Computed properties of Mn5ZnO8 (F-43m)

Mn5ZnO8 was modelled from Fe5ZnO8 (F-43m) by replacing Fe by Mn.

How was it computed?
Structure relaxed by PBEsol in the program VASP. Relaxed separately: the machine-learned potential MACE-MPA-0.

Computing times, on virtual CPUs of a shared server
Method | k-points | One run
PBEsol (VASP) | 6×6×6 | 3.4 min on 2 CPUs
MACE-MPA-0 | n/a | under 1 s on 1 CPU
One run is the wall time to compute the 14-atom cell from scratch, at fixed geometry with those k-points, plus any analysis of its bands, orbitals and charges, which differs between methods.

A machine-learned potential finds that this structure, once disturbed, distorts and gains at least 58 meV per atom. The density of states is a broadened average over interpolated bands, and can be 20% or more from the value at the Fermi level itself. PBEsol often misses the gap of magnetic compounds like this one. The formation energy's elemental references include antiferromagnetic fcc Mn. Bulk Mn5ZnO8 was computed with one antiparallel order, which can lower its symmetry. At its relaxed geometry under PBEsol, the parallel order ends about 25 meV per magnetic atom higher, and no other order was tried.

Where are the atoms?
data_Mn5ZnO8
_symmetry_space_group_name_H-M 'F-43m'
_symmetry_Int_Tables_number 216
_cell_length_a 8.168
_cell_length_b 8.168
_cell_length_c 8.168
_cell_angle_alpha 90
_cell_angle_beta 90
_cell_angle_gamma 90
loop_
_atom_site_label
_atom_site_fract_x
_atom_site_fract_y
_atom_site_fract_z
O1 0.1375 0.1375 0.1375
O2 0.1129 0.1129 0.6129
Mn1 0 0 0
Mn2 0.1251 0.1251 0.3749
Zn1 0.25 0.25 0.75

What does the calculation predict?
Method | Formation energy (eV/atom) | Spin moment per atom (μB) | Volume per atom (Å³) | Density of states within 0.4 eV of E_F (states/eV per atom)
PBEsol | −1.625 | 0.24 | 9.73 | 0.61
MACE-MPA-0 | n/a | n/a | 11.61 | n/a

It has no band gap in PBEsol, and the states at the Fermi level are mainly Mn d.

What has been measured?
A sample of this composition has been made, with a cell that fits I41/amd (Shoemaker et al., 2009).

What is known of its stability?
At 0 K, MACE-MPA-0 finds it unstable, with imaginary vibration at the zone centre (down to 310i cm⁻¹).